Magnetic moments of LiMn11O17 (R3m)

The starting structure is that of NaAl11O17 (R3m), with Al replaced by Mn, and Na replaced by Li.

VASP relaxed the atoms and the lattice in PBE+U, with PBE PAW potentials (Li_sv, O, Mn_pv), a 520 eV cutoff, Gaussian smearing of 0.05 eV, U = 3.9 eV on Mn d and 4×4×4 k-points along the computed cell's own vectors. r2SCAN was run once at that geometry, with no U, from the same starting spins. The spins are collinear and spin–orbit coupling is left out, so no moment has an orbital part. An atom's moment is the part within a sphere round it, so the atoms' moments needn't add up to the cell's. In a test, such moments on V to Ni lay typically 0.2 to 0.4 μB from measured ordered moments. In a test, a search of spin orders like the one below ended with antiparallel spins for three in four known antiferromagnets, and with parallel ones for seven in eight ferromagnets.

Computing times, on virtual CPUs of a shared Intel Xeon server
Method | k-points | Work | Runs | Total CPU time
PBE+U (VASP) | 4×4×4 | 1 cell of 29 atoms, relaxed | 6 | 9.1 h
r2SCAN (VASP) | 4×4×4 | 1 cell of 29 atoms, fixed geometry | 1 | 2.1 h
A total includes any relaxation, mostly from another method's geometry, and further runs for band edges, spin states, other properties or references, whose cells and meshes can differ.

A machine-learned potential finds that the relaxed structure, once disturbed, distorts and gains about 7 meV per atom or more. The atoms moved far, or the cell changed much in shape, as it relaxed. So its bonds may not be those of the starting structure. In a metal, r2SCAN tends to overstate moments. The PBE+U formation energy is against the pure elements, each relaxed by the same method but with no U on Mn. It includes the fitted corrections of Wang et al. (2021) that the Materials Project uses: −0.687 eV for each O and −1.668 eV for each Mn. In a test on known compounds, such values lay typically 0.05 eV per atom from measured enthalpies, and over 0.18 in one case of ten. It doesn't show whether the crystal is stable against other compounds.

Property | Method and value
Net spin moment of the 29-atom cell | PBE+U gives 44.00 μB, r2SCAN gives 44.00 μB
Formation energy | PBE+U gives −1.931 eV/atom
Volume | PBE+U gives 13.51 Å³ per atom

In PBE+U the state given has parallel spins, and no gap or one of under 0.1 eV. Its spins started with sizes of 5 μB on Mn. The crystal was first relaxed from a start with parallel spins, and two other patterns of signs were then tried at that geometry. The first state is the one given. The nearest other had antiparallel spins that don't cancel, with a net moment of 2.13 μB for this cell, and lay 70 meV per atom of Mn above it. An order that wasn't tried may lie lower. The relaxation kept the symmetry of the atoms and their starting spins. Any distortions of under 0.02 Å were then averaged out.

The crystal is trigonal (R3m). Its 29-atom cell in POSCAR format:
LiMn11O17
1.0
-6.0411 0 0
3.0206 -5.2318 0
3.0206 1.7439 12.3947
Li O Mn
1 17 11
Direct
0.5914 0.7957 0.387
0.5821 0.2911 0.8732
0.1859 0.093 0.2789
0.0847 0.8222 0.907
0.3643 0.1822 0.0999
0.6912 0.6084 0.2995
0.8235 0.4117 0.7173
0.6912 0.0828 0.2995
0.0055 0.5027 0.5082
0.9177 0.7355 0.0999
0.0847 0.2625 0.907
0.3056 0.8939 0.7173
0.2167 0.6084 0.2995
0.3056 0.4117 0.7173
0.6444 0.8222 0.907
0.9177 0.1822 0.0999
0.419 0.7095 0.1285
0.8153 0.9076 0.7229
0.1952 0.0976 0.794
0.0015 0.0008 0.0023
0.6964 0.5988 0.794
0.6964 0.0976 0.794
0.9051 0.4526 0.3577
0.101 0.5505 0.6515
0.6956 0.3478 0.0434
0.303 0.6515 0.9545
0.3049 0.903 0.2079
0.3049 0.4019 0.2079
0.806 0.903 0.2079

Spin moments in μB, in the same order of atoms:
PBE+U: 0.00 −0.12 −0.18 −0.04 −0.04 −0.06 −0.11 −0.06 −0.20 −0.04 −0.04 −0.11 −0.06 −0.11 −0.04 −0.04 −0.13 −0.18 3.98 3.44 3.98 3.98 4.16 3.64 4.54 4.54 3.95 3.95 3.95
r2SCAN: 0.00 −0.04 −0.08 0.04 0.04 0.02 −0.01 0.02 −0.07 0.04 0.04 −0.01 0.02 −0.01 0.04 0.04 −0.04 −0.07 3.82 3.25 3.82 3.82 3.96 3.40 4.42 4.42 3.80 3.80 3.80